Crystal record: Y4P4Se3S (Cm)

Y4P4Se3S was derived from YPSe (P21/m) by replacing 25% of the Se by S in an ordered pattern.

The DFT code relaxed the cell in r2SCAN, with the DFT code's soft PAW datasets, plane waves to 500 eV, Gaussian smearing of 0.02 eV. A copy was also relaxed with PBEsol and the machine-learned potential PET-OMAD-S+D3(BJ).

Computing times, on virtual CPUs of a shared Intel Xeon server
Method | k-points | One run
r2SCAN | 5×5×3 | 3.1 min on 1 CPU
PBEsol | 5×5×3 | 1.9 min on 1 CPU
r2SCAN+D3(BJ)-ATM | 5×5×3 | 2.2 min on 2 CPUs
r2SCANh | 3×3×2 | 4.2 min on 1 CPU
HSE06 | 3×3×2 | 3 min on 1 CPU
PET-OMAD-S+D3(BJ) | n/a | under 1 s on 1 CPU
One run is the wall time to compute the 12-atom cell from scratch, at fixed geometry with those k-points, plus any analysis of its bands, orbitals and charges, which differs between methods. Semilocal runs correct the energies, forces and stresses of r2SCANh and HSE06 for a coarse k-mesh, and a single run's time leaves them out.

The formation energy's elemental references include orthorhombic P and the S8 molecule.

The crystal is monoclinic (Cm). Its primitive cell in fractional coordinates:
a, b, c = 5.389, 5.389, 9.394 Å; α, β, γ = 106.18°, 106.18°, 88.18°
P 0.037 0.287 0.0067
P 0.5348 0.7848 0.0056
P 0.4629 0.2135 0.9925
P 0.9635 0.7129 0.9925
S 0.5636 0.8136 0.6338
Se 0.0582 0.3082 0.6232
Se 0.9416 0.6916 0.3757
Se 0.4416 0.1916 0.3757
Y 0.3953 0.6453 0.2744
Y 0.8926 0.1426 0.2675
Y 0.1041 0.8548 0.7262
Y 0.6048 0.3541 0.7262

Property | Method and value
Formation energy (eV/atom) | r2SCAN gives −1.675, PBEsol gives −1.537, PET-OMAD-S+D3(BJ) gives −1.618
Volume per atom (Å³) | r2SCAN gives 20.95, PBEsol gives 20.05, PET-OMAD-S+D3(BJ) gives 19.25
Bulk modulus (GPa) | PBEsol gives 88, PET-OMAD-S+D3(BJ) gives 86
Shear modulus (GPa) | PBEsol gives 59, PET-OMAD-S+D3(BJ) gives 61

It has no band gap in r2SCAN. It has none in HSE06 either.

At 0 K, r2SCAN finds no imaginary vibration at the zone centre. Its r2SCAN energy of mixing from YPSe and YPS in the P21/m structure is +8 meV/atom.